Relaxed structures: FePI

In FePI, one P atom in 8 was replaced by Ge, Se or Sb. All runs used one cell of 24 atoms, in which the atoms and the lattice relaxed.

Ge substituting for P in FePI (Pmn21), 1 in 8, spin-polarized, relaxed in PBEsol:
24
Lattice="0 5.0847 -5.83 0 -5.1562 -5.8926 -7.0411 -5.1205 -0.0313" pbc="T T T"
P 0 -0.069 -9.647
Fe -5.266 -4.161 -8.752
Fe -1.902 -4.081 -8.705
Fe -1.775 0.96 -8.721
I 0 -2.481 -8.032
I -3.562 -2.346 -7.997
I 0 2.703 -7.944
P -5.299 -5.19 -6.779
P -1.777 -5.113 -6.751
P -1.742 -0.07 -6.748
P -5.264 0.007 -6.72
Fe 0 -1.142 -5.923
Fe -3.519 -6.183 -5.831
Fe -3.522 -1.063 -5.8
Fe 0 4.1 -5.76
I -5.275 -7.92 -5.113
I -5.276 -2.796 -5.062
I -1.766 -2.799 -5.082
I -1.765 2.324 -5.03
P -3.506 -5.179 -3.84
P -3.535 -0.058 -3.809
Ge 0 -0.068 -3.793
Fe -5.139 -4.045 -2.844
I -3.479 -2.31 -2.135

Se substituting for P in FePI (Pmn21), 1 in 8, spin-polarized, relaxed in PBEsol:
24
Lattice="0 5.1101 -5.8611 0 -5.1108 -5.8617 -7.0967 -5.1104 -0.0003" pbc="T T T"
P 0 -0.022 -9.657
Fe -5.322 -4.11 -8.732
Fe -1.775 1.001 -8.732
I -3.565 -2.353 -7.992
I 0 -2.376 -8.002
I 0 2.647 -7.928
P -5.316 -5.115 -6.756
P -1.781 -0.004 -6.756
P -1.799 -5.078 -6.709
P -5.298 0.032 -6.709
Fe 0 -1.019 -5.881
Fe -3.562 -6.123 -5.798
Fe -3.535 -1.013 -5.798
Fe 0 4.112 -5.803
I -5.322 -7.871 -5.063
I -1.775 -2.761 -5.063
I -5.308 -2.717 -5.055
I -1.789 2.393 -5.055
P -3.536 -5.119 -3.794
Se 0 -0.051 -3.777
P -3.561 -0.008 -3.793
Fe -5.259 -4.047 -2.846
Fe -1.838 1.064 -2.846
I -3.532 -2.353 -2.131

Sb substituting for P in FePI (Pmn21), 1 in 8, relaxed in PBEsol:
24
Lattice="0 5.0972 -5.8368 0 -5.2087 -5.9358 -7.1047 -5.153 -0.0495" pbc="T T T"
P 0 -0.101 -9.705
Fe -5.345 -4.233 -8.821
Fe -1.76 0.92 -8.771
Fe -1.928 -4.119 -8.744
I 0 -2.524 -8.091
I -3.607 -2.389 -8.035
I 0 2.607 -7.91
P -5.34 -5.281 -6.862
P -1.811 -5.16 -6.784
P -1.765 -0.128 -6.812
P -5.294 -0.007 -6.734
Fe 0 -1.202 -6.006
Fe -3.565 -6.216 -5.868
Fe -3.539 -1.063 -5.819
Fe 0 4.121 -5.769
I -5.318 -7.993 -5.175
I -5.309 -2.782 -5.085
I -1.787 -2.84 -5.126
I -1.796 2.371 -5.036
P -3.524 -5.186 -3.852
Sb 0 -0.135 -3.79
P -3.581 -0.033 -3.803
Fe -5.177 -4.064 -2.857
I -3.498 -2.333 -2.149

Sb substituting for P in FePI (Pmn21), 1 in 8, relaxed in r2SCAN:
24
Lattice="0 5.2369 -5.9041 0 -5.3653 -6.0164 -7.1823 -5.3011 -0.0561" pbc="T T T"
P 0 -0.109 -9.83
Fe -5.416 -4.401 -8.941
Fe -1.955 -4.281 -8.853
Fe -1.766 0.9 -8.885
I 0 -2.619 -8.189
I -3.638 -2.465 -8.14
I 0 2.703 -8.025
P -5.409 -5.454 -6.965
P -1.846 -5.31 -6.87
P -1.774 -0.153 -6.909
P -5.336 -0.009 -6.814
Fe 0 -1.223 -6.095
Fe -3.605 -6.372 -5.953
Fe -3.577 -1.071 -5.897
Fe 0 4.27 -5.829
I -5.376 -8.228 -5.246
I -5.369 -2.867 -5.15
I -1.806 -2.927 -5.19
I -1.814 2.434 -5.094
P -3.556 -5.337 -3.891
Sb 0 -0.141 -3.839
P -3.626 -0.036 -3.835
Fe -5.227 -4.217 -2.893
I -3.544 -2.401 -2.18
